Relaxed structures: YCu4Zn2

Films of YCu4Zn2 with (101) faces were cut to different thicknesses. Each has the bulk's composition, and bare surfaces. Indices refer to the conventional cell of the ordered crystal (I4/mmm). The in-plane lattice was held at the bulk's, and all atoms relaxed.

YCu4Zn2 (I4/mmm), relaxed in PBEsol:
{"group": "I4/mmm", "cell": {"a": 6.36, "c": 4.903}, "sites": [["Cu", "8h", 0.1902, 0.1902, 0.5], ["Y", "2a", 0, 0, 0], ["Zn", "4d", 0, 0.5, 0.25]]}

The (101) surface of YCu4Zn2 (I4/mmm), 3.9 Å film, relaxed in r2SCAN:
7
Lattice="5.1529 -0.0026 0 -1.183 5.0152 0 0 0 15.406" pbc="T T F"
Cu 0.285 1.294 6.575
Cu 2.776 4.439 6.575
Zn 0.29 3.849 6.674
Y 2.791 1.868 7.703
Zn -1.044 4.905 8.732
Cu 0.144 2.445 8.831
Cu 1.623 4.313 8.831

The (101) surface of YCu4Zn2 (I4/mmm), 3.9 Å film, relaxed in PBEsol:
7
Lattice="5.1217 0 0 -1.1735 4.9855 0 0 0 15.406" pbc="T T F"
Cu 0.287 1.288 6.582
Cu 2.76 4.411 6.582
Zn 0.283 3.832 6.668
Y 2.775 1.859 7.703
Zn -1.028 4.87 8.738
Cu 0.141 2.429 8.824
Cu 1.616 4.292 8.824

The (101) surface of YCu4Zn2 (I4/mmm), 7.8 Å film, relaxed in r2SCAN:
14
Lattice="5.1529 -0.0026 0 -1.183 5.0152 0 0 0 19.2893" pbc="T T F"
Cu 0.285 1.289 6.619
Cu 2.78 4.44 6.619
Zn 0.311 3.832 6.681
Y 2.769 1.885 7.74
Zn -0.923 4.809 8.689
Cu 0.087 2.448 8.93
Cu 1.607 4.367 8.93
Cu 1.612 1.24 10.359
Cu 3.132 3.159 10.359
Zn 4.142 0.798 10.6
Y 0.451 3.721 11.55
Zn 2.909 1.775 12.608
Cu 0.44 1.167 12.671
Cu 2.935 4.317 12.671

The (101) surface of YCu4Zn2 (I4/mmm), 7.8 Å film, relaxed in PBEsol:
14
Lattice="5.1217 0 0 -1.1735 4.9855 0 0 0 19.2893" pbc="T T F"
Cu 0.282 1.29 6.633
Cu 2.757 4.415 6.633
Zn 0.299 3.819 6.685
Y 2.751 1.877 7.751
Zn -0.919 4.784 8.692
Cu 0.084 2.435 8.931
Cu 1.597 4.345 8.931
Cu 1.606 1.23 10.358
Cu 3.119 3.14 10.358
Zn 4.121 0.792 10.597
Y 0.452 3.698 11.538
Zn 2.903 1.757 12.605
Cu 0.446 1.161 12.656
Cu 2.921 4.285 12.656

The (101) surface of YCu4Zn2 (I4/mmm), 11.6 Å film, relaxed in r2SCAN:
21
Lattice="5.1529 -0.0026 0 -1.183 5.0152 0 0 0 23.1726" pbc="T T F"
Cu 0.279 1.29 6.608
Cu 2.778 4.446 6.608
Zn 0.304 3.837 6.666
Y 2.767 1.887 7.702
Zn -0.913 4.801 8.69
Cu 0.09 2.439 8.922
Cu 1.616 4.366 8.922
Cu 1.617 1.257 10.38
Cu 3.117 3.15 10.38
Zn 4.192 0.758 10.609
Y 0.429 3.739 11.586
Zn 3.001 1.702 12.563
Cu 0.423 1.205 12.793
Cu 2.893 4.324 12.793
Cu 1.95 0.023 14.251
Cu 4.394 3.109 14.251
Zn 1.771 2.676 14.483
Y 4.427 0.572 15.47
Zn 0.553 3.64 16.506
Cu 1.762 1.173 16.564
Cu 3.232 3.029 16.564

The (101) surface of YCu4Zn2 (I4/mmm), 11.6 Å film, relaxed in PBEsol:
21
Lattice="5.1217 0 0 -1.1735 4.9855 0 0 0 23.1726" pbc="T T F"
Cu 0.275 1.292 6.634
Cu 2.754 4.421 6.634
Zn 0.294 3.824 6.685
Y 2.747 1.88 7.73
Zn -0.911 4.777 8.705
Cu 0.085 2.429 8.937
Cu 1.603 4.347 8.937
Cu 1.606 1.248 10.39
Cu 3.101 3.136 10.39
Zn 4.166 0.757 10.616
Y 0.428 3.717 11.586
Zn 2.985 1.692 12.557
Cu 0.424 1.201 12.782
Cu 2.877 4.298 12.782
Cu 1.945 0.02 14.236
Cu 4.375 3.088 14.236
Zn 1.767 2.657 14.467
Y 4.404 0.569 15.442
Cu 1.754 1.157 16.538
Cu 3.224 3.013 16.538
Zn 0.562 3.611 16.487
